Crystal record: TiMo5PtAl (Pmm2)

The starting structure is that of Mo3Pt (Pm-3n), with 1/2 of the Pt replaced by Al and 1/6 of the Mo replaced by Ti in one ordered arrangement.

The geometry is from r2SCAN (our DFT code, 500 eV cutoff) under symmetry constraints. Values from the hybrid HSE06 (our DFT code) and the machine-learned potential MACE-MPA-0 follow a separate relaxation.

Computing times, on virtual CPUs of a shared AMD EPYC server
Method | k-points | One run
r2SCAN (our DFT code) | 7×7×7 | 86 s on 1 CPU
r2SCAN-L (VASP) | 7×7×7 | not given
r2SCAN+SOC (our DFT code) | 7×7×7 | 91 s on 2 CPUs
HSE06 (our DFT code) | 6×6×6 | 76 s on 4 CPUs
MACE-MPA-0 | n/a | under 1 s on 1 CPU
One run is the wall time to compute the 8-atom cell from scratch, at fixed geometry with those k-points, plus any analysis of its bands, orbitals and charges, which differs between methods.

HSE06 tends to make a metal's bands too wide and its moments too large, so a GGA is often nearer to measurement. The density of states is a broadened average over interpolated bands, and can be 20% or more from the value at the Fermi level itself.

Formation energy (eV/atom): r2SCAN gives −0.258, HSE06 gives −0.235, MACE-MPA-0 gives −0.263
Volume per atom (Å³): r2SCAN gives 15.39, HSE06 gives 15.19, MACE-MPA-0 gives 15.68
Bulk modulus (GPa): r2SCAN gives 237, HSE06 gives 248, MACE-MPA-0 gives 232
Density of states within 0.4 eV of E_F (states/eV per atom): r2SCAN gives 0.92, HSE06 gives 0.69
Shear modulus (GPa): r2SCAN gives 102, MACE-MPA-0 gives 93

It has no band gap in r2SCAN, and the states at the Fermi level are mainly Mo d. It has none in HSE06 either.

At 0 K, PBEsol in our DFT code finds no imaginary vibration at the zone centre.

The crystal is orthorhombic (Pmm2). Its primitive cell in JSON:
{"lattice_angstrom": [[4.9995, 0.0, 0.0], [0.0, 4.9556, 0.0], [0.0, 0.0, 4.9691]], "species": ["Al", "Ti", "Mo", "Mo", "Mo", "Mo", "Mo", "Pt"], "fractional": [[0.5, 0.5, 0.5026], [0.0, 0.5, 0.7532], [0.0, 0.5, 0.2593], [0.5, 0.2546, 0.0047], [0.5, 0.7454, 0.0047], [0.7479, 0.0, 0.493], [0.2521, 0.0, 0.493], [0.0, 0.0, 0.9896]]}